Relaxed structures: Sr4Mg5La

In Sr4Mg5La, every Mg atom was replaced by Al, Cd, In or Hg. Each began in the structure of Sr4Mg5La, and the atoms and the lattice relaxed within its symmetry.

Sr4Mg5La (P4/mmm), relaxed in PBEsol (our DFT code):
{"group": "P4/mmm", "cell": {"a": 4.061, "c": 20.586}, "sites": [["La", "1a", 0, 0, 0], ["Mg", "1d", 0.5, 0.5, 0.5], ["Mg", "2h", 0.5, 0.5, 0.0886], ["Mg", "2h", 0.5, 0.5, 0.2953], ["Sr", "2g", 0, 0, 0.1928], ["Sr", "2g", 0, 0, 0.397]]}

Sr4Mg5La (P4/mmm), relaxed in SOGGA (VASP):
{"group": "P4/mmm", "cell": {"a": 4.056, "c": 20.581}, "sites": [["La", "1a", 0, 0, 0], ["Mg", "1d", 0.5, 0.5, 0.5], ["Mg", "2h", 0.5, 0.5, 0.0884], ["Mg", "2h", 0.5, 0.5, 0.2953], ["Sr", "2g", 0, 0, 0.1926], ["Sr", "2g", 0, 0, 0.3969]]}

Sr4Mg5La (P4/mmm), relaxed in r2SCAN+rVV10 (our DFT code):
{"group": "P4/mmm", "cell": {"a": 4.105, "c": 20.928}, "sites": [["La", "1a", 0, 0, 0], ["Mg", "1d", 0.5, 0.5, 0.5], ["Mg", "2h", 0.5, 0.5, 0.0887], ["Mg", "2h", 0.5, 0.5, 0.2954], ["Sr", "2g", 0, 0, 0.1928], ["Sr", "2g", 0, 0, 0.3969]]}

Sr4Mg5La (P4/mmm), relaxed in HSE06 (our DFT code):
{"group": "P4/mmm", "cell": {"a": 4.128, "c": 21.098}, "sites": [["La", "1a", 0, 0, 0], ["Mg", "1d", 0.5, 0.5, 0.5], ["Mg", "2h", 0.5, 0.5, 0.0874], ["Mg", "2h", 0.5, 0.5, 0.2952], ["Sr", "2g", 0, 0, 0.1924], ["Sr", "2g", 0, 0, 0.3967]]}

Sr4Al5La (P4/mmm), unstable to distortion according to a learned potential, relaxed in PBEsol (our DFT code):
{"group": "P4/mmm", "cell": {"a": 3.862, "c": 19.296}, "sites": [["Al", "1d", 0.5, 0.5, 0.5], ["Al", "2h", 0.5, 0.5, 0.0922], ["Al", "2h", 0.5, 0.5, 0.2988], ["La", "1a", 0, 0, 0], ["Sr", "2g", 0, 0, 0.1971], ["Sr", "2g", 0, 0, 0.3992]]}

Sr4Al5La (P4/mmm), unstable to distortion according to a learned potential, relaxed in SOGGA (VASP):
{"group": "P4/mmm", "cell": {"a": 3.849, "c": 19.251}, "sites": [["Al", "1d", 0.5, 0.5, 0.5], ["Al", "2h", 0.5, 0.5, 0.092], ["Al", "2h", 0.5, 0.5, 0.2985], ["La", "1a", 0, 0, 0], ["Sr", "2g", 0, 0, 0.1967], ["Sr", "2g", 0, 0, 0.3991]]}

Sr4Al5La (P4/mmm), unstable to distortion according to a learned potential, relaxed in r2SCAN+rVV10 (our DFT code):
{"group": "P4/mmm", "cell": {"a": 3.924, "c": 19.381}, "sites": [["Al", "1d", 0.5, 0.5, 0.5], ["Al", "2h", 0.5, 0.5, 0.0921], ["Al", "2h", 0.5, 0.5, 0.299], ["La", "1a", 0, 0, 0], ["Sr", "2g", 0, 0, 0.1973], ["Sr", "2g", 0, 0, 0.399]]}

Sr4Al5La (P4/mmm), unstable to distortion according to a learned potential, relaxed in HSE06 (our DFT code):
{"group": "P4/mmm", "cell": {"a": 3.938, "c": 19.379}, "sites": [["Al", "1d", 0.5, 0.5, 0.5], ["Al", "2h", 0.5, 0.5, 0.0914], ["Al", "2h", 0.5, 0.5, 0.2995], ["La", "1a", 0, 0, 0], ["Sr", "2g", 0, 0, 0.1977], ["Sr", "2g", 0, 0, 0.3991]]}

Sr4Cd5La (P4/mmm), relaxed in PBEsol (our DFT code):
{"group": "P4/mmm", "cell": {"a": 3.943, "c": 19.849}, "sites": [["Cd", "1d", 0.5, 0.5, 0.5], ["Cd", "2h", 0.5, 0.5, 0.0925], ["Cd", "2h", 0.5, 0.5, 0.2979], ["La", "1a", 0, 0, 0], ["Sr", "2g", 0, 0, 0.1962], ["Sr", "2g", 0, 0, 0.3983]]}

Sr4Cd5La (P4/mmm), relaxed in SOGGA (VASP):
{"group": "P4/mmm", "cell": {"a": 3.929, "c": 19.805}, "sites": [["Cd", "1d", 0.5, 0.5, 0.5], ["Cd", "2h", 0.5, 0.5, 0.0921], ["Cd", "2h", 0.5, 0.5, 0.2978], ["La", "1a", 0, 0, 0], ["Sr", "2g", 0, 0, 0.196], ["Sr", "2g", 0, 0, 0.3982]]}

Sr4Cd5La (P4/mmm), relaxed in r2SCAN+rVV10 (our DFT code):
{"group": "P4/mmm", "cell": {"a": 3.976, "c": 20.021}, "sites": [["Cd", "1d", 0.5, 0.5, 0.5], ["Cd", "2h", 0.5, 0.5, 0.093], ["Cd", "2h", 0.5, 0.5, 0.2983], ["La", "1a", 0, 0, 0], ["Sr", "2g", 0, 0, 0.1964], ["Sr", "2g", 0, 0, 0.3985]]}

Sr4Cd5La (P4/mmm), relaxed in HSE06 (our DFT code):
{"group": "P4/mmm", "cell": {"a": 4.043, "c": 20.332}, "sites": [["Cd", "1d", 0.5, 0.5, 0.5], ["Cd", "2h", 0.5, 0.5, 0.0912], ["Cd", "2h", 0.5, 0.5, 0.2976], ["La", "1a", 0, 0, 0], ["Sr", "2g", 0, 0, 0.1954], ["Sr", "2g", 0, 0, 0.398]]}

Sr4In5La (P4/mmm), relaxed in PBEsol (our DFT code):
{"group": "P4/mmm", "cell": {"a": 3.98, "c": 19.88}, "sites": [["In", "1d", 0.5, 0.5, 0.5], ["In", "2h", 0.5, 0.5, 0.0949], ["In", "2h", 0.5, 0.5, 0.2992], ["La", "1a", 0, 0, 0], ["Sr", "2g", 0, 0, 0.1986], ["Sr", "2g", 0, 0, 0.3992]]}

Sr4In5La (P4/mmm), relaxed in SOGGA (VASP):
{"group": "P4/mmm", "cell": {"a": 3.969, "c": 19.83}, "sites": [["In", "1d", 0.5, 0.5, 0.5], ["In", "2h", 0.5, 0.5, 0.0946], ["In", "2h", 0.5, 0.5, 0.299], ["La", "1a", 0, 0, 0], ["Sr", "2g", 0, 0, 0.1983], ["Sr", "2g", 0, 0, 0.3992]]}

Sr4In5La (P4/mmm), relaxed in r2SCAN+rVV10 (our DFT code):
{"group": "P4/mmm", "cell": {"a": 4.026, "c": 19.901}, "sites": [["In", "1d", 0.5, 0.5, 0.5], ["In", "2h", 0.5, 0.5, 0.0953], ["In", "2h", 0.5, 0.5, 0.2994], ["La", "1a", 0, 0, 0], ["Sr", "2g", 0, 0, 0.199], ["Sr", "2g", 0, 0, 0.3992]]}

Sr4In5La (P4/mmm), relaxed in HSE06 (our DFT code):
{"group": "P4/mmm", "cell": {"a": 4.058, "c": 20.128}, "sites": [["In", "1d", 0.5, 0.5, 0.5], ["In", "2h", 0.5, 0.5, 0.094], ["In", "2h", 0.5, 0.5, 0.299], ["La", "1a", 0, 0, 0], ["Sr", "2g", 0, 0, 0.1983], ["Sr", "2g", 0, 0, 0.3988]]}

Sr4Hg5La (P4/mmm), relaxed in PBEsol (our DFT code):
{"group": "P4/mmm", "cell": {"a": 3.903, "c": 19.496}, "sites": [["Hg", "1d", 0.5, 0.5, 0.5], ["Hg", "2h", 0.5, 0.5, 0.0934], ["Hg", "2h", 0.5, 0.5, 0.2989], ["La", "1a", 0, 0, 0], ["Sr", "2g", 0, 0, 0.1975], ["Sr", "2g", 0, 0, 0.3992]]}

Sr4Hg5La (P4/mmm), relaxed in SOGGA (VASP):
{"group": "P4/mmm", "cell": {"a": 3.891, "c": 19.451}, "sites": [["Hg", "1d", 0.5, 0.5, 0.5], ["Hg", "2h", 0.5, 0.5, 0.093], ["Hg", "2h", 0.5, 0.5, 0.2988], ["La", "1a", 0, 0, 0], ["Sr", "2g", 0, 0, 0.1973], ["Sr", "2g", 0, 0, 0.3991]]}

Sr4Hg5La (P4/mmm), relaxed in r2SCAN+rVV10 (our DFT code):
{"group": "P4/mmm", "cell": {"a": 3.919, "c": 19.625}, "sites": [["Hg", "1d", 0.5, 0.5, 0.5], ["Hg", "2h", 0.5, 0.5, 0.0939], ["Hg", "2h", 0.5, 0.5, 0.2992], ["La", "1a", 0, 0, 0], ["Sr", "2g", 0, 0, 0.1976], ["Sr", "2g", 0, 0, 0.3993]]}

Sr4Hg5La (P4/mmm), relaxed in HSE06 (our DFT code):
{"group": "P4/mmm", "cell": {"a": 3.986, "c": 19.949}, "sites": [["Hg", "1d", 0.5, 0.5, 0.5], ["Hg", "2h", 0.5, 0.5, 0.0919], ["Hg", "2h", 0.5, 0.5, 0.2984], ["La", "1a", 0, 0, 0], ["Sr", "2g", 0, 0, 0.1963], ["Sr", "2g", 0, 0, 0.3986]]}

Sr4Al5La (P4/mmm), held on the lattice of Sr4Mg5La, relaxed in r2SCAN (our DFT code):
{"group": "P4/mmm", "cell": {"a": 4.123, "c": 21.015}, "sites": [["Al", "1d", 0.5, 0.5, 0.5], ["Al", "2h", 0.5, 0.5, 0.0854], ["Al", "2h", 0.5, 0.5, 0.2971], ["La", "1a", 0, 0, 0], ["Sr", "2g", 0, 0, 0.1948], ["Sr", "2g", 0, 0, 0.398]]}

Sr4Al5La (P4/mmm), held on the lattice of Sr4Mg5La, relaxed in PBEsol (our DFT code):
{"group": "P4/mmm", "cell": {"a": 4.061, "c": 20.586}, "sites": [["Al", "1d", 0.5, 0.5, 0.5], ["Al", "2h", 0.5, 0.5, 0.086], ["Al", "2h", 0.5, 0.5, 0.2975], ["La", "1a", 0, 0, 0], ["Sr", "2g", 0, 0, 0.1948], ["Sr", "2g", 0, 0, 0.3982]]}

Sr4Al5La (P4/mmm), held on the lattice of Sr4Mg5La, relaxed in SOGGA (VASP):
{"group": "P4/mmm", "cell": {"a": 4.056, "c": 20.585}, "sites": [["Al", "1d", 0.5, 0.5, 0.5], ["Al", "2h", 0.5, 0.5, 0.0854], ["Al", "2h", 0.5, 0.5, 0.2973], ["La", "1a", 0, 0, 0], ["Sr", "2g", 0, 0, 0.1943], ["Sr", "2g", 0, 0, 0.3982]]}

Sr4Al5La (P4/mmm), held on the lattice of Sr4Mg5La, relaxed in r2SCAN+rVV10 (our DFT code):
{"group": "P4/mmm", "cell": {"a": 4.105, "c": 20.926}, "sites": [["Al", "1d", 0.5, 0.5, 0.5], ["Al", "2h", 0.5, 0.5, 0.0861], ["Al", "2h", 0.5, 0.5, 0.297], ["La", "1a", 0, 0, 0], ["Sr", "2g", 0, 0, 0.1948], ["Sr", "2g", 0, 0, 0.398]]}

Sr4Al5La (P4/mmm), held on the lattice of Sr4Mg5La, relaxed in HSE06 (our DFT code):
{"group": "P4/mmm", "cell": {"a": 4.127, "c": 21.104}, "sites": [["Al", "1d", 0.5, 0.5, 0.5], ["Al", "2h", 0.5, 0.5, 0.0835], ["Al", "2h", 0.5, 0.5, 0.2971], ["La", "1a", 0, 0, 0], ["Sr", "2g", 0, 0, 0.1943], ["Sr", "2g", 0, 0, 0.3978]]}
